Tetragonal La5P4S from first principles

The starting structure is a calculated one from the Alexandria database (agm003652729).

We optimised the atoms and lattice with plane-wave r2SCAN in our DFT code, keeping the symmetry. For comparison we relaxed it with PBEsol (our DFT code) and the machine-learned potential SevenNet-0.

Computing times, on virtual CPUs of a shared AMD EPYC server
Method | k-points | One run
r2SCAN (our DFT code) | 8×8×8 | 1.8 min on 1 CPU
r2SCAN (VASP) | 8×8×8 | not given
PBEsol (our DFT code) | 8×8×8 | 66 s on 1 CPU
r2SCAN+SOC (our DFT code) | 8×8×8 | 80 s on 4 CPUs
r2SCAN-L (VASP) | 8×8×8 | not given
HSE06 (our DFT code) | 8×8×8 | 38 s on 16 CPUs
SevenNet-0 | n/a | under 1 s on 1 CPU
One run is the wall time to compute the 10-atom cell from scratch, at fixed geometry with those k-points, plus any analysis of its bands, orbitals and charges, which differs between methods.

The formation energy's elemental references include orthorhombic P and the S8 molecule. The density of states is a broadened average over interpolated bands, and can be 20% or more from the value at the Fermi level itself.

data_La5P4S
_symmetry_space_group_name_H-M 'I4/mmm'
_symmetry_Int_Tables_number 139
_cell_length_a 4.266
_cell_length_b 4.266
_cell_length_c 30.17
_cell_angle_alpha 90
_cell_angle_beta 90
_cell_angle_gamma 90
loop_
_atom_site_label
_atom_site_fract_x
_atom_site_fract_y
_atom_site_fract_z
P1 0 0 0.0977
P2 0 0 0.3006
S1 0 0 0.5
La1 0 0 0
La2 0 0 0.2004
La3 0 0 0.3986

Property | r2SCAN | PBEsol | SevenNet-0
Formation energy (eV/atom) | −1.987 | −1.732 | −1.733
Volume per atom (Å³) | 27.45 | 26.27 | 27.25
Bulk modulus (GPa) | n/a | 81 | 70
Density of states at E_F (states/eV per atom) | 0.22 | 0.22 | n/a
Shear modulus (GPa) | n/a | 47 | 31
Debye temperature from elasticity (K) | n/a | 328 | 271
Highest phonon at Γ (cm⁻¹) | n/a | 251 | 237

It has no band gap in r2SCAN, and the states at the Fermi level are mainly La d. It has none in HSE06 either.

At 0 K, PBEsol finds no imaginary vibration at the zone centre.